Relaxed structures: Ca2Al2O5

In Ca2Al2O5, every O atom was replaced by S or Se. Each began in the structure of Ca2Al2O5, and the atoms and the lattice relaxed within its symmetry.

Ca2Al2O5 (Ima2), relaxed in MS-B86bl (VASP):
{"group": "Ima2", "cell": {"a": 14.546, "b": 5.47, "c": 5.29}, "sites": [["Al", "4a", 0, 0, 0.509], ["Al", "4b", 0.25, 0.0758, 0.4612], ["Ca", "8c", 0.1076, 0.5251, 0.5022], ["O", "4b", 0.25, 0.1385, 0.1269], ["O", "8c", 0.0099, 0.2478, 0.2582], ["O", "8c", 0.1416, 0.5549, 0.0238]]}

Ca2Al2O5 (Ima2), relaxed in r2SCAN+D4 (our DFT code):
{"group": "Ima2", "cell": {"a": 14.342, "b": 5.391, "c": 5.214}, "sites": [["Al", "4a", 0, 0, 0.5096], ["Al", "4b", 0.25, 0.0742, 0.4605], ["Ca", "8c", 0.1074, 0.5244, 0.5029], ["O", "4b", 0.25, 0.136, 0.1236], ["O", "8c", 0.0105, 0.2476, 0.2585], ["O", "8c", 0.1412, 0.5566, 0.0245]]}

Ca2Al2S5 (Ima2), relaxed in PBEsol (our DFT code):
{"group": "Ima2", "cell": {"a": 16.66, "b": 6.88, "c": 6.504}, "sites": [["Al", "4a", 0, 0, 0.5107], ["Al", "4b", 0.25, 0.0878, 0.4557], ["Ca", "8c", 0.1015, 0.541, 0.4853], ["S", "4b", 0.25, 0.111, 0.1012], ["S", "8c", 0.0242, 0.2364, 0.2543], ["S", "8c", 0.1425, 0.5807, 0.0592]]}

Ca2Al2S5 (Ima2), relaxed in MS-B86bl (VASP):
{"group": "Ima2", "cell": {"a": 16.962, "b": 6.985, "c": 6.618}, "sites": [["Al", "4a", 0, 0, 0.5082], ["Al", "4b", 0.25, 0.0882, 0.4585], ["Ca", "8c", 0.1024, 0.5409, 0.4847], ["S", "4b", 0.25, 0.1168, 0.1084], ["S", "8c", 0.0225, 0.2372, 0.2551], ["S", "8c", 0.1427, 0.5768, 0.0553]]}

Ca2Al2S5 (Ima2), relaxed in HSE06 (our DFT code):
{"group": "Ima2", "cell": {"a": 16.79, "b": 6.91, "c": 6.555}, "sites": [["Al", "4a", 0, 0, 0.5089], ["Al", "4b", 0.25, 0.0868, 0.4578], ["Ca", "8c", 0.1024, 0.54, 0.4845], ["S", "4b", 0.25, 0.1154, 0.1062], ["S", "8c", 0.0232, 0.2373, 0.2552], ["S", "8c", 0.1425, 0.5788, 0.0565]]}

Ca2Al2Se5 (Ima2), relaxed in PBEsol (our DFT code):
{"group": "Ima2", "cell": {"a": 17.314, "b": 7.261, "c": 6.873}, "sites": [["Al", "4a", 0, 0, 0.5125], ["Al", "4b", 0.25, 0.0922, 0.4536], ["Ca", "8c", 0.0997, 0.5437, 0.4809], ["Se", "4b", 0.25, 0.1039, 0.0965], ["Se", "8c", 0.0276, 0.233, 0.2546], ["Se", "8c", 0.1433, 0.5848, 0.0659]]}

Ca2Al2Se5 (Ima2), relaxed in LDA (VASP):
{"group": "Ima2", "cell": {"a": 17.131, "b": 7.203, "c": 6.814}, "sites": [["Al", "4a", 0, 0, 0.5136], ["Al", "4b", 0.25, 0.0925, 0.4516], ["Ca", "8c", 0.0992, 0.5443, 0.4811], ["Se", "4b", 0.25, 0.1019, 0.0935], ["Se", "8c", 0.0283, 0.2324, 0.2548], ["Se", "8c", 0.1436, 0.586, 0.0674]]}

Ca2Al2Se5 (Ima2), relaxed in MS-B86bl (VASP):
{"group": "Ima2", "cell": {"a": 17.643, "b": 7.384, "c": 6.999}, "sites": [["Al", "4a", 0, 0, 0.5081], ["Al", "4b", 0.25, 0.0916, 0.4572], ["Ca", "8c", 0.1006, 0.543, 0.4808], ["Se", "4b", 0.25, 0.1104, 0.1043], ["Se", "8c", 0.0256, 0.2338, 0.2548], ["Se", "8c", 0.143, 0.5808, 0.0623]]}

Ca2Al2Se5 (Ima2), relaxed in r2SCAN+D4 (our DFT code):
{"group": "Ima2", "cell": {"a": 17.391, "b": 7.273, "c": 6.895}, "sites": [["Al", "4a", 0, 0, 0.5112], ["Al", "4b", 0.25, 0.0904, 0.4541], ["Ca", "8c", 0.1005, 0.5426, 0.4812], ["Se", "4b", 0.25, 0.1078, 0.0988], ["Se", "8c", 0.0272, 0.234, 0.256], ["Se", "8c", 0.1436, 0.5844, 0.0634]]}

Ca2Al2Se5 (Ima2), relaxed in r2SCAN0 (our DFT code):
{"group": "Ima2", "cell": {"a": 17.414, "b": 7.281, "c": 6.91}, "sites": [["Al", "4a", 0, 0, 0.5092], ["Al", "4b", 0.25, 0.0898, 0.4557], ["Ca", "8c", 0.1009, 0.5421, 0.4808], ["Se", "4b", 0.25, 0.1105, 0.1021], ["Se", "8c", 0.0266, 0.2347, 0.2565], ["Se", "8c", 0.1432, 0.5831, 0.0619]]}

Ca2Al2Se5 (Ima2), relaxed in HSE06 (our DFT code):
{"group": "Ima2", "cell": {"a": 17.459, "b": 7.303, "c": 6.935}, "sites": [["Al", "4a", 0, 0, 0.509], ["Al", "4b", 0.25, 0.0904, 0.4566], ["Ca", "8c", 0.1008, 0.5421, 0.48], ["Se", "4b", 0.25, 0.1095, 0.1028], ["Se", "8c", 0.0265, 0.2341, 0.2554], ["Se", "8c", 0.1429, 0.5831, 0.0631]]}
